Relaxed structures: CsAgF3

One point defect at a time was put into CsAgF3: Ag vacancy; Cs vacancy. The perfect cell has 30 atoms. Its lattice was held, and the atoms relaxed.

CsAgF3 (I4/mcm), relaxed in r2SCAN:
{"group": "I4/mcm", "cell": {"a": 6.349, "c": 8.705}, "sites": [["Ag", "4d", 0, 0.5, 0], ["Cs", "4a", 0, 0, 0.25], ["F", "4b", 0, 0.5, 0.25], ["F", "8h", 0.2332, 0.2668, 0]]}

A neutral Ag vacancy in CsAgF3 (I4/mcm), 30-atom cell, relaxed in r2SCAN:
{"group": "Fmmm", "cell": {"a": 8.979, "b": 8.979, "c": 26.115}, "sites": [["Ag", "4a", 0, 0, 0], ["Ag", "8i", 0, 0, 0.1705], ["Ag", "8i", 0, 0, 0.3315], ["Cs", "8f", 0.25, 0.25, 0.25], ["Cs", "16j", 0.25, 0.25, 0.0826], ["F", "8g", 0.2151, 0, 0], ["F", "8h", 0, 0.2152, 0], ["F", "8i", 0, 0, 0.0909], ["F", "8i", 0, 0, 0.2519], ["F", "8i", 0, 0, 0.4089], ["F", "16m", 0, 0.2288, 0.1709], ["F", "16n", 0.2287, 0, 0.3301]]}

A neutral Ag vacancy in CsAgF3 (I4/mcm), 30-atom cell, relaxed in PBEsol:
{"group": "Fmmm", "cell": {"a": 8.921, "b": 8.921, "c": 26.044}, "sites": [["Ag", "4a", 0, 0, 0], ["Ag", "8i", 0, 0, 0.1706], ["Ag", "8i", 0, 0, 0.3315], ["Cs", "8f", 0.25, 0.25, 0.25], ["Cs", "16j", 0.25, 0.25, 0.0827], ["F", "8g", 0.2162, 0, 0], ["F", "8h", 0, 0.2162, 0], ["F", "8i", 0, 0, 0.091], ["F", "8i", 0, 0, 0.2518], ["F", "8i", 0, 0, 0.4091], ["F", "16m", 0, 0.2294, 0.171], ["F", "16n", 0.2298, 0, 0.3301]]}

A neutral Cs vacancy in CsAgF3 (I4/mcm), 30-atom cell, relaxed in r2SCAN:
{"group": "I422", "cell": {"a": 6.349, "c": 26.115}, "sites": [["Ag", "4d", 0, 0.5, 0.25], ["Ag", "8f", 0, 0.5, 0.081], ["Cs", "2b", 0, 0, 0.5], ["Cs", "4e", 0, 0, 0.1629], ["Cs", "4e", 0, 0, 0.333], ["F", "4c", 0, 0.5, 0], ["F", "8f", 0, 0.5, 0.163], ["F", "8j", 0.2354, 0.2646, 0.25], ["F", "16k", 0.2191, 0.2681, 0.5833]]}

A neutral Cs vacancy in CsAgF3 (I4/mcm), 30-atom cell, relaxed in PBEsol:
{"group": "I422", "cell": {"a": 6.308, "c": 26.044}, "sites": [["Ag", "4d", 0, 0.5, 0.25], ["Ag", "8f", 0, 0.5, 0.0812], ["Cs", "2b", 0, 0, 0.5], ["Cs", "4e", 0, 0, 0.1624], ["Cs", "4e", 0, 0, 0.3331], ["F", "4c", 0, 0.5, 0], ["F", "8f", 0, 0.5, 0.1636], ["F", "8j", 0.2347, 0.2653, 0.25], ["F", "16k", 0.2198, 0.2665, 0.5837]]}
